Relaxed structures: TlSbO2

The amount of Zn in strained TlSbO2 was varied, by putting it in place of one Tl atom in cells of 32 and 16 atoms. In each cell the atoms and the lattice normal to the strained plane relaxed.

TlSbO2 (P4mm), under -2.25% of biaxial strain in the (001) plane (on the ordered crystal's own axes), relaxed in rev-vdW-DF2 (VASP):
{"group": "P4mm", "cell": {"a": 3.715, "c": 5.396}, "sites": [["O", "2c", 0, 0.5, 0.9653], ["Sb", "1b", 0.5, 0.5, 0.7891], ["Tl", "1a", 0, 0, 0.2802]]}

TlSbO2 (P4mm), under -2.25% of biaxial strain in the (001) plane (on the ordered crystal's own axes), relaxed in optB88-vdW (SIESTA):
{"group": "P4mm", "cell": {"a": 3.715, "c": 5.619}, "sites": [["O", "2c", 0, 0.5, 0.9689], ["Sb", "1b", 0.5, 0.5, 0.7885], ["Tl", "1a", 0, 0, 0.2737]]}

Zn substituting for Tl in TlSbO2 (P4mm), under -2.25% of biaxial strain in the (001) plane (on the ordered crystal's own axes), 12.5% Zn, spin-polarized, relaxed in rev-vdW-DF2 (VASP):
{"group": "I4mm", "cell": {"a": 10.508, "c": 10.644}, "sites": [["O", "8c", 0.1226, 0.1226, 0.0134], ["O", "8c", 0.125, 0.125, 0.5142], ["O", "16e", 0.1253, 0.3742, 0.5169], ["Sb", "8d", 0, 0.2466, 0.6062], ["Sb", "8d", 0, 0.2529, 0.1052], ["Tl", "2a", 0, 0, 0.3549], ["Tl", "4b", 0, 0.5, 0.358], ["Tl", "8c", 0.2476, 0.2476, 0.8548], ["Zn", "2a", 0, 0, 0.9184]]}

Zn substituting for Tl in TlSbO2 (P4mm), under -2.25% of biaxial strain in the (001) plane (on the ordered crystal's own axes), 12.5% Zn, spin-polarized, relaxed in optB88-vdW (SIESTA):
{"group": "I4mm", "cell": {"a": 10.508, "c": 11.018}, "sites": [["O", "8c", 0.1226, 0.1226, 0.0116], ["O", "8c", 0.125, 0.125, 0.5116], ["O", "16e", 0.1255, 0.3739, 0.5156], ["Sb", "8d", 0, 0.2459, 0.6067], ["Sb", "8d", 0, 0.2529, 0.1064], ["Tl", "2a", 0, 0, 0.3565], ["Tl", "4b", 0, 0.5, 0.3613], ["Tl", "8c", 0.2469, 0.2469, 0.8571], ["Zn", "2a", 0, 0, 0.9231]]}

Zn substituting for Tl in TlSbO2 (P4mm), under -2.25% of biaxial strain in the (001) plane (on the ordered crystal's own axes), 25% Zn, spin-polarized, relaxed in rev-vdW-DF2 (VASP):
{"group": "I4mm", "cell": {"a": 7.43, "c": 10.479}, "sites": [["O", "8d", 0, 0.2457, 0.0135], ["O", "8d", 0, 0.2516, 0.5131], ["Sb", "8c", 0.2465, 0.2465, 0.6061], ["Tl", "2a", 0, 0, 0.3508], ["Tl", "4b", 0, 0.5, 0.3501], ["Zn", "2a", 0, 0, 0.9184]]}

Zn substituting for Tl in TlSbO2 (P4mm), under -2.25% of biaxial strain in the (001) plane (on the ordered crystal's own axes), 25% Zn, spin-polarized, relaxed in optB88-vdW (SIESTA):
{"group": "I4mm", "cell": {"a": 7.43, "c": 10.69}, "sites": [["O", "8d", 0, 0.2465, 0.9878], ["O", "8d", 0, 0.2517, 0.4898], ["Sb", "8c", 0.245, 0.245, 0.3916], ["Tl", "2a", 0, 0, 0.6496], ["Tl", "4b", 0, 0.5, 0.1497], ["Zn", "2a", 0, 0, 0.0741]]}
